Crystal record: MgTaPtAu (P4mm)

This crystal was modelled from MgTaPt2 (P4/mmm) by making a 1 + 1 superlattice of Pt and Au (001) planes.

The geometry is from r2SCAN (VASP, 450 eV cutoff) under symmetry constraints. Single-point runs followed with the hybrid HSE06 (VASP) and RPA@r2SCAN (VASP). Values from the machine-learned potential MACE-MPA-0 follow a separate relaxation.

Computing times, on virtual CPUs of a shared Intel Xeon server
Method | k-points | One run
r2SCAN (VASP) | 12×12×5 | 97 s on 1 CPU
OFR2 (VASP) | 12×12×5 | 78 s on 1 CPU
TPSS (VASP) | 12×12×5 | 2.8 min on 1 CPU
HSE06 (VASP) | 12×12×6 | 13 min on 16 CPUs
RPA@r2SCAN (VASP) | n/a | 76 min on 16 CPUs
MACE-MPA-0 | n/a | under 1 s on 1 CPU
One run is the wall time to compute the 4-atom cell from scratch, at fixed geometry with those k-points, plus any analysis of its bands, orbitals and charges, which differs between methods. HSE06 (VASP) takes its exact exchange from every second k-point along each axis. The RPA's time for a cell covers about twenty starts of its program, on the primitive cell and several k-meshes, which count as one run.

The RPA's numerical error is about 5 meV per atom in a crystal with a clear gap and 15 in one without, or at times three times that, so it doesn't resolve smaller differences. HSE06 tends to make a metal's bands too wide and its moments too large, so a GGA is often nearer to measurement. The density of states is a broadened average over interpolated bands, and can be 20% or more from the value at the Fermi level itself.

{"space_group": "P4mm (No. 99)", "abc_angstrom": [2.92, 2.92, 7.77], "angles": [90, 90, 90], "sites": [["Mg", "1a", 0, 0, 0.9911], ["Ta", "1a", 0, 0, 0.5093], ["Au", "1b", 0.5, 0.5, 0.2466], ["Pt", "1b", 0.5, 0.5, 0.7531]]}

Property | Method and value
Formation energy (eV/atom) | r2SCAN gives −0.529, RPA@r2SCAN gives −0.485, MACE-MPA-0 gives −0.521
Volume per atom (Å³) | r2SCAN gives 16.56, MACE-MPA-0 gives 16.85
Bulk modulus (GPa) | r2SCAN gives 155, MACE-MPA-0 gives 135
Density of states within 0.4 eV of E_F (states/eV per atom) | r2SCAN gives 0.52, HSE06 gives 0.42
Shear modulus (GPa) | r2SCAN gives 65, MACE-MPA-0 gives 55
Debye temperature from elasticity (K) | r2SCAN gives 272, MACE-MPA-0 gives 251

It has no band gap in r2SCAN. It has none in HSE06 either. The force field EAM has no result, as it relaxes the crystal to another structure.

At 0 K, PBEsol in the program VASP finds no imaginary vibration at the zone centre.